Relaxed structures: CdZn3Se3Te

The amount of Sb in CdZn3Se3Te was varied, by putting it in place of one Zn atom (site 1 of 3) in cells of 32 and 16 atoms. In each cell the atoms and the lattice relaxed.

Sb substituting for Zn (site 1 of 3) in CdZn3Se3Te (Cm), 8.33% Sb, spin-polarized, relaxed in PBEsol (GPAW):
32
Lattice="0 8.2318 0 3.4549 4.1159 -6.2801 -12.2994 4.1159 -6.2039" pbc="T T T"
Te -8.541 10.218 -10.819
Te -8.541 14.478 -10.819
Zn -6.091 10.37 -9.875
Zn -6.091 14.326 -9.875
Se -5.491 8.232 -8.8
Se -6.051 12.348 -8.387
Se -2.426 6.093 -7.904
Se -2.426 10.371 -7.904
Se -10.474 12.348 -7.728
Se -10.837 8.232 -7.599
Sb -8.051 8.232 -7.618
Zn -3.495 8.232 -7.416
Zn -3.791 12.348 -7.317
Zn -0.227 6.147 -6.781
Zn -0.227 10.316 -6.781
Zn -8.125 12.348 -6.802
Se -8.017 6.256 -5.552
Se -8.017 10.208 -5.552
Se -0.16 8.232 -5.399
Se -0.216 4.116 -5.35
Te -4.046 8.232 -4.909
Te -4.097 4.116 -4.766
Cd -5.76 6.214 -4.238
Cd -5.76 10.25 -4.238
Cd 2.112 8.232 -4.123
Cd 1.953 4.116 -3.958
Zn -1.845 8.232 -3.542
Zn -1.837 4.116 -3.449
Se -1.746 2.018 -2.093
Se -1.746 6.214 -2.093
Zn 0.428 1.936 -0.927
Zn 0.428 6.296 -0.927

Sb substituting for Zn (site 1 of 3) in CdZn3Se3Te (Cm), 16.7% Sb, relaxed in PBEsol (GPAW):
16
Lattice="7.9691 -2.0692 -0.0855 4.4386 2.0858 6.2476 -0.0055 -8.2948 -0.0126" pbc="T T T"
Se 4.259 -2.201 0.651
Se 4.359 -6.3 0.918
Te 8.23 -8.292 1.474
Te 8.339 -3.984 1.47
Cd 6.429 -2.03 2.041
Cd 6.723 -6.095 2.089
Zn 2.788 -2.034 2.62
Zn 2.607 -6.107 2.715
Se 3.214 0.084 3.827
Se 10.644 -6.149 4.038
Se 6.023 -2.078 4.645
Se 6.409 -6.077 4.681
Sb 8.673 -2.625 4.998
Zn 4.888 -4.191 5.224
Zn 5.186 0.175 5.245
Zn 8.68 -6.244 5.727
